Relaxed structures: InGaP2

In InGaP2, every P atom was replaced by As or Sb. Each began in the structure of InGaP2, and the atoms and the lattice relaxed within its symmetry.

InGaAs2 (P3m1), held on the lattice of InGaP2, relaxed in PBE (VASP):
{"group": "P3m1", "cell": {"a": 4.041, "c": 13.357}, "sites": [["As", "1a", 0, 0, 0.4215], ["As", "1a", 0, 0, 0.9514], ["As", "1c", "2/3", "1/3", 0.1871], ["As", "1c", "2/3", "1/3", 0.6856], ["Ga", "1a", 0, 0, 0.2422], ["Ga", "1c", "2/3", "1/3", 0.0064], ["In", "1a", 0, 0, 0.7591], ["In", "1c", "2/3", "1/3", 0.4948]]}
